Relaxed structures: LaBi2O4Cl

One point defect at a time was put into LaBi2O4Cl: La-on-Bi antisite; O interstitial; Cl interstitial. The perfect cell has 32 atoms. Its lattice was held, and the atoms relaxed.

A neutral La-on-Bi antisite in LaBi2O4Cl (P4/mmm), 32-atom cell, relaxed in r2SCAN:
{"group": "I4mm", "cell": {"a": 7.906, "c": 18.314}, "sites": [["Bi", "2a", 0, 0, 0.1089], ["Bi", "2a", 0, 0, 0.6113], ["Bi", "2a", 0, 0, 0.892], ["Bi", "4b", 0, 0.5, 0.1093], ["Bi", "4b", 0, 0.5, 0.3901], ["Cl", "8c", 0.2356, 0.2356, 0.4969], ["La", "2a", 0, 0, 0.3991], ["La", "8c", 0.2497, 0.2497, 0.2515], ["O", "8d", 0, 0.2459, 0.8339], ["O", "8d", 0, 0.2486, 0.1658], ["O", "8d", 0, 0.2515, 0.6678], ["O", "8d", 0, 0.2574, 0.3316]]}

A neutral La-on-Bi antisite in LaBi2O4Cl (P4/mmm), 32-atom cell, relaxed in PBEsol:
{"group": "I4mm", "cell": {"a": 7.868, "c": 18.012}, "sites": [["Bi", "2a", 0, 0, 0.107], ["Bi", "2a", 0, 0, 0.6094], ["Bi", "2a", 0, 0, 0.8938], ["Bi", "4b", 0, 0.5, 0.1073], ["Bi", "4b", 0, 0.5, 0.3919], ["Cl", "8c", 0.2363, 0.2363, 0.4973], ["La", "2a", 0, 0, 0.3996], ["La", "8c", 0.2496, 0.2496, 0.2513], ["O", "8d", 0, 0.2463, 0.8343], ["O", "8d", 0, 0.2487, 0.1655], ["O", "8d", 0, 0.2515, 0.6675], ["O", "8d", 0, 0.2559, 0.3321]]}

A neutral O interstitial in LaBi2O4Cl (P4/mmm), 32-atom cell, spin-polarized, relaxed in r2SCAN:
{"group": "I4/mmm", "cell": {"a": 7.906, "c": 18.314}, "sites": [["Bi", "4e", 0, 0, 0.1418], ["Bi", "4e", 0, 0, 0.3691], ["Bi", "8g", 0, 0.5, 0.1435], ["Cl", "8f", 0.25, 0.25, 0.25], ["La", "8h", 0.2489, 0.2489, 0.5], ["O", "2b", 0, 0, 0.5], ["O", "16n", 0, 0.2485, 0.0841], ["O", "16n", 0, 0.264, 0.4154]]}

A neutral O interstitial in LaBi2O4Cl (P4/mmm), 32-atom cell, spin-polarized, relaxed in PBEsol:
{"group": "I4/mmm", "cell": {"a": 7.868, "c": 18.012}, "sites": [["Bi", "4e", 0, 0, 0.1433], ["Bi", "4e", 0, 0, 0.3678], ["Bi", "8g", 0, 0.5, 0.146], ["Cl", "8f", 0.25, 0.25, 0.25], ["La", "8h", 0.248, 0.248, 0.5], ["O", "2b", 0, 0, 0.5], ["O", "16n", 0, 0.2487, 0.0845], ["O", "16n", 0, 0.2643, 0.415]]}

A neutral Cl interstitial in LaBi2O4Cl (P4/mmm), 32-atom cell, spin-polarized, relaxed in r2SCAN:
{"group": "I4/mmm", "cell": {"a": 7.906, "c": 18.314}, "sites": [["Bi", "4e", 0, 0, 0.1412], ["Bi", "4e", 0, 0, 0.3541], ["Bi", "8g", 0, 0.5, 0.146], ["Cl", "2b", 0, 0, 0.5], ["Cl", "8f", 0.25, 0.25, 0.25], ["La", "8h", 0.2472, 0.2472, 0], ["O", "16n", 0, 0.2487, 0.0833], ["O", "16n", 0, 0.2611, 0.4099]]}

A neutral Cl interstitial in LaBi2O4Cl (P4/mmm), 32-atom cell, spin-polarized, relaxed in PBEsol:
{"group": "I4/mmm", "cell": {"a": 7.868, "c": 18.012}, "sites": [["Bi", "4e", 0, 0, 0.1428], ["Bi", "4e", 0, 0, 0.3519], ["Bi", "8g", 0, 0.5, 0.1478], ["Cl", "2b", 0, 0, 0.5], ["Cl", "8f", 0.25, 0.25, 0.25], ["La", "8h", 0.2476, 0.2476, 0], ["O", "16n", 0, 0.2492, 0.0837], ["O", "16n", 0, 0.2603, 0.4098]]}
